Relaxed structures: V2O5

In V2O5, one V atom in 8 was replaced by Ir, Pb or Bi. All runs used one cell of 28 atoms, in which the atoms and the lattice relaxed.

V2O5 (Pmmn), relaxed in vdW-DF3-opt1 (Quantum ESPRESSO):
{"group": "Pmmn", "origin": 2, "cell": {"a": 3.543, "b": 11.639, "c": 4.192}, "sites": [["O", "2a", 0.25, 0.25, 0.0073], ["O", "4e", 0.25, 0.1031, 0.4899], ["O", "4e", 0.25, 0.5685, 0.9969], ["V", "4e", 0.25, 0.1019, 0.11]]}

Ir substituting for V in V2O5 (Pmmn), 1 in 8, spin-polarized, relaxed in r2SCAN (our DFT code):
28
Lattice="-3.5616 -0.0174 -4.1976 3.5616 -0.0174 -4.1976 0 -11.8021 -0.0447" pbc="T T T"
O 0.164 -10.125 -6.233
O -1.781 -7.662 -6.226
O 0 -1.755 -6.233
V 0.075 -10.149 -4.656
V -0.012 -1.785 -4.658
O -1.781 -9.675 -4.335
O 0.157 -8.063 -4.292
O 3.404 -8.063 -4.292
O -1.781 -5.775 -4.241
O 0.026 -3.731 -4.187
O 3.536 -3.731 -4.187
O -1.781 -2.159 -4.22
O 1.781 -2.115 -4.212
O -3.491 -0.045 -4.217
O -0.071 -0.045 -4.217
O 1.781 -9.833 -4.084
Ir -1.781 -7.708 -4.142
O 1.781 -5.9 -4.054
V 1.781 -7.571 -3.675
V -1.781 -4.162 -3.728
V 1.781 -4.089 -3.742
O -1.781 -7.692 -2.387
O 1.781 -4.072 -2.171
O -1.781 -4.212 -2.141
O -0.164 -10.108 -2.036
O 0 -1.737 -2.035
V -0.075 -10.132 -0.458
V 0.012 -1.767 -0.461

Ir substituting for V in V2O5 (Pmmn), 1 in 8, spin-polarized, relaxed in PBEsol (our DFT code):
28
Lattice="-3.5702 -0.0181 -4.139 3.5702 -0.0181 -4.139 0 -11.7759 -0.0462" pbc="T T T"
O -0.019 -3.747 -8.267
O 0.148 -10.092 -6.177
O 1.785 -4.193 -6.216
O -0.011 -1.759 -6.168
O -1.785 -7.633 -6.121
V 0.072 -10.119 -4.591
V -0.011 -1.79 -4.587
O -1.785 -9.653 -4.279
O 0.14 -8.044 -4.227
O 3.43 -8.044 -4.227
O -1.785 -2.148 -4.157
O 1.785 -2.12 -4.166
O -3.518 -0.042 -4.164
O -0.053 -0.042 -4.164
Ir -1.785 -7.694 -4.076
O -1.785 -5.775 -4.141
O 0.019 -3.729 -4.128
O 1.785 -9.772 -4.047
O 1.785 -5.897 -4.018
V -1.785 -4.146 -3.671
V 1.785 -4.09 -3.711
V 1.785 -7.57 -3.637
O -1.785 -7.705 -2.314
O 1.785 -4.088 -2.131
O -0.148 -10.074 -2.038
O 0.011 -1.74 -2.029
V -0.072 -10.101 -0.452
V 0.011 -1.771 -0.448

Ir substituting for V in V2O5 (Pmmn), 1 in 8, spin-polarized, relaxed in r2SCAN+rVV10 (our DFT code):
28
Lattice="-3.5653 -0.0177 -4.0976 3.5653 -0.0177 -4.0976 0 -11.7997 -0.0445" pbc="T T T"
O 0.147 -10.11 -6.127
O -1.783 -7.643 -6.069
O 1.783 -4.188 -6.138
O -0.004 -1.763 -6.122
V 0.071 -10.145 -4.545
V -0.013 -1.787 -4.545
O -1.783 -9.675 -4.228
O 0.145 -8.069 -4.18
O 3.42 -8.069 -4.18
O -1.783 -5.785 -4.092
O 0.019 -3.733 -4.091
O 3.546 -3.733 -4.091
O -1.783 -2.154 -4.119
O 1.783 -2.118 -4.115
O -3.496 -0.044 -4.122
O -0.069 -0.044 -4.122
O 1.783 -9.822 -4
Ir -1.783 -7.715 -4.008
O 1.783 -5.9 -4
V 1.783 -4.095 -3.675
V 1.783 -7.569 -3.616
V -1.783 -4.158 -3.632
O -1.783 -7.713 -2.251
O 1.783 -4.097 -2.1
O -0.147 -10.092 -2.03
O 0.004 -1.745 -2.025
V -0.071 -10.127 -0.448
V 0.013 -1.769 -0.447

Ir substituting for V in V2O5 (Pmmn), 1 in 8, spin-polarized, relaxed in HSE06 (our DFT code):
28
Lattice="-3.5214 -0.0216 -4.4023 3.5214 -0.0216 -4.4023 0 -11.7685 -0.0589" pbc="T T T"
O -1.761 -7.689 -6.6
O 0.209 -10.144 -6.424
O 0.053 -1.726 -6.421
V 0.084 -10.142 -4.876
V -0.008 -1.769 -4.872
O -1.761 -9.645 -4.568
O -1.761 -5.738 -4.61
O 0.201 -8.033 -4.538
O 3.32 -8.033 -4.538
Ir -1.761 -7.681 -4.466
O -1.761 -2.188 -4.451
O 0.049 -3.717 -4.396
O 3.472 -3.717 -4.396
O 1.761 -2.084 -4.352
O -3.408 -0.06 -4.397
O -0.113 -0.06 -4.397
O 1.761 -9.902 -4.252
O 1.761 -5.86 -4.148
V -1.761 -4.182 -3.983
V 1.761 -4.03 -3.859
V 1.761 -7.516 -3.827
O -1.761 -7.611 -2.728
O -1.761 -4.329 -2.429
O 1.761 -3.983 -2.313
O -0.209 -10.122 -2.021
O -0.053 -1.704 -2.018
V -0.084 -10.12 -0.474
V 0.008 -1.747 -0.469

Pb substituting for V in V2O5 (Pmmn), 1 in 8, spin-polarized, relaxed in r2SCAN (our DFT code):
28
Lattice="-3.5713 -0.0359 -4.1852 3.5713 -0.0359 -4.1852 0 -12.1404 -0.0596" pbc="T T T"
O 0.107 -10.486 -6.245
O 0.013 -1.835 -6.241
O 1.786 -7.848 -6.063
V 0.054 -10.547 -4.666
V -0.011 -1.839 -4.665
O -1.786 -10.028 -4.328
O -1.786 -5.824 -4.308
O 1.786 -10.447 -4.178
O 0.235 -8.451 -4.225
O 3.336 -8.451 -4.225
O 0.022 -3.807 -4.178
O 3.549 -3.807 -4.178
O -1.786 -2.272 -4.242
O 1.786 -2.187 -4.221
O -3.406 -0.127 -4.248
O -0.165 -0.127 -4.248
O 1.786 -5.978 -4.079
Pb -1.786 -7.871 -4.014
V 1.786 -7.674 -3.797
V 1.786 -4.16 -3.753
V -1.786 -4.207 -3.734
O 1.786 -7.779 -2.158
O -1.786 -4.274 -2.15
O 1.786 -4.136 -2.184
O -0.107 -10.45 -2.059
O -0.013 -1.799 -2.056
V -0.054 -10.511 -0.481
V 0.011 -1.803 -0.48

Pb substituting for V in V2O5 (Pmmn), 1 in 8, spin-polarized, relaxed in PBEsol (our DFT code):
28
Lattice="-3.5818 -0.0407 -4.0836 3.5818 -0.0407 -4.0836 0 -12.1907 -0.0716" pbc="T T T"
O -0.015 -3.86 -8.153
O 0.025 -10.533 -6.159
O 1.791 -4.292 -6.13
O 0.006 -1.853 -6.121
O 1.791 -8.002 -5.813
V 0.04 -10.595 -4.57
V -0.013 -1.85 -4.536
O 1.791 -10.486 -4.172
O -1.791 -10.086 -4.192
O 0.222 -8.486 -4.162
O 3.36 -8.486 -4.162
O -1.791 -5.852 -4.154
O -3.432 -0.129 -4.154
O -0.15 -0.129 -4.154
O 0.015 -3.819 -4.069
O -1.791 -2.275 -4.135
O 1.791 -2.211 -4.123
O 1.791 -5.987 -4
Pb -1.791 -7.912 -3.858
V 1.791 -7.69 -3.77
V 1.791 -4.172 -3.679
V -1.791 -4.217 -3.64
O -0.025 -10.492 -2.076
O 1.791 -7.826 -2.125
O 1.791 -4.164 -2.101
O -0.006 -1.812 -2.038
V -0.04 -10.554 -0.487
V 0.013 -1.809 -0.453

Pb substituting for V in V2O5 (Pmmn), 1 in 8, spin-polarized, relaxed in r2SCAN+rVV10 (our DFT code):
28
Lattice="-3.5698 -0.0356 -4.1068 3.5698 -0.0356 -4.1068 0 -12.1385 -0.0575" pbc="T T T"
O -0.018 -3.842 -8.204
O 0.098 -10.479 -6.161
O 1.785 -4.283 -6.171
O 0.009 -1.838 -6.151
O 1.785 -7.896 -5.91
V 0.051 -10.542 -4.579
V -0.012 -1.835 -4.571
O -1.785 -10.031 -4.245
O 0.225 -8.45 -4.15
O 3.345 -8.45 -4.15
O -1.785 -5.825 -4.193
O -1.785 -2.266 -4.154
O -3.404 -0.124 -4.168
O -0.166 -0.124 -4.168
O 1.785 -10.436 -4.104
O 0.018 -3.806 -4.098
O 1.785 -2.186 -4.138
O 1.785 -5.975 -4.015
Pb -1.785 -7.872 -3.94
V 1.785 -7.671 -3.753
V -1.785 -4.2 -3.652
V 1.785 -4.158 -3.689
O -0.098 -10.443 -2.054
O 1.785 -7.78 -2.11
O 1.785 -4.14 -2.118
O -0.009 -1.803 -2.044
V -0.051 -10.507 -0.472
V 0.012 -1.8 -0.465

Bi substituting for V in V2O5 (Pmmn), 1 in 8, relaxed in r2SCAN (our DFT code):
28
Lattice="-3.5888 -0.0648 -4.5082 3.5888 -0.0648 -4.5082 0 -11.5663 -0.1626" pbc="T T T"
O -0.018 -3.781 -9.033
O 0.089 -9.93 -6.787
O 0.018 -1.791 -6.679
O 1.794 -7.177 -6.4
V 0.038 -9.972 -5.207
V -0.001 -1.827 -5.11
O -1.794 -9.641 -4.724
O 1.794 -9.614 -4.705
O -1.794 -2.168 -4.668
O 0.041 -8.039 -4.612
O 3.548 -8.039 -4.612
O -1.794 -5.77 -4.615
O 1.794 -2.139 -4.631
O -0.009 -0.102 -4.61
O 0.018 -3.716 -4.525
O 1.794 -5.787 -4.421
V 1.794 -7.55 -4.202
V -1.794 -4.12 -4.083
V 1.794 -4.061 -4.022
Bi -1.794 -7.659 -3.736
O 1.794 -7.629 -2.624
O -1.794 -4.14 -2.512
O 1.794 -4.031 -2.45
O -0.089 -9.865 -2.279
O -0.018 -1.726 -2.171
V -0.038 -9.907 -0.699
V 0.001 -1.762 -0.602
O 0.009 -0.037 -0.101

Bi substituting for V in V2O5 (Pmmn), 1 in 8, relaxed in PBEsol (our DFT code):
28
Lattice="-3.577 -0.0845 -4.5659 3.577 -0.0845 -4.5659 0 -11.5028 -0.2162" pbc="T T T"
O -0.027 -8.113 -9.236
O -0.01 -3.813 -9.181
O 0.144 -9.827 -6.909
O -0.003 -1.816 -6.787
O 1.789 -7.068 -6.426
V 0.035 -9.922 -5.322
V -0.007 -1.851 -5.213
O -1.789 -9.64 -4.857
O 1.789 -9.566 -4.786
O -1.789 -2.173 -4.759
O 0.027 -8.028 -4.67
O 1.789 -2.164 -4.743
O 0.016 -0.123 -4.716
O -1.789 -5.792 -4.593
O 1.789 -5.793 -4.558
O 0.01 -3.729 -4.615
V 1.789 -7.556 -4.279
V -1.789 -4.134 -4.134
V 1.789 -4.071 -4.134
Bi -1.789 -7.703 -3.678
O 1.789 -7.565 -2.694
O -1.789 -4.091 -2.557
O 1.789 -4.081 -2.558
O -0.144 -9.743 -2.343
O 0.003 -1.731 -2.221
V -0.035 -9.837 -0.756
V 0.007 -1.766 -0.647
O -0.016 -0.038 -0.15

Bi substituting for V in V2O5 (Pmmn), 1 in 8, relaxed in HSE06 (our DFT code) (doubtful: it relaxed to a cell whose proportions differ from the given one's by over 8%):
28
Lattice="-3.5848 -0.0454 -4.8287 3.5848 -0.0454 -4.8287 0 -11.4294 -0.1264" pbc="T T T"
O -0.011 -3.687 -9.647
O -0.024 -9.84 -7.054
O 1.792 -7.249 -6.975
O 0.007 -1.724 -6.969
V 0.022 -9.826 -5.503
V 0 -1.774 -5.423
O 1.792 -9.45 -5.065
O -1.792 -2.117 -4.975
O 1.792 -2.106 -4.957
O -1.792 -9.49 -4.941
O 0.029 -7.907 -4.911
O 3.556 -7.907 -4.911
O -1.792 -5.663 -4.905
O 1.792 -5.702 -4.867
O 0.002 -0.075 -4.883
O 0.011 -3.642 -4.819
V 1.792 -7.435 -4.535
V -1.792 -4.023 -4.358
V 1.792 -4.01 -4.355
Bi -1.792 -7.519 -4.018
O 1.792 -7.45 -2.984
O -1.792 -4.059 -2.809
O 1.792 -4.051 -2.808
O 0.024 -9.794 -2.225
O -0.007 -1.679 -2.14
V -0.022 -9.781 -0.674
V 0 -1.729 -0.594
O -0.002 -0.029 -0.054
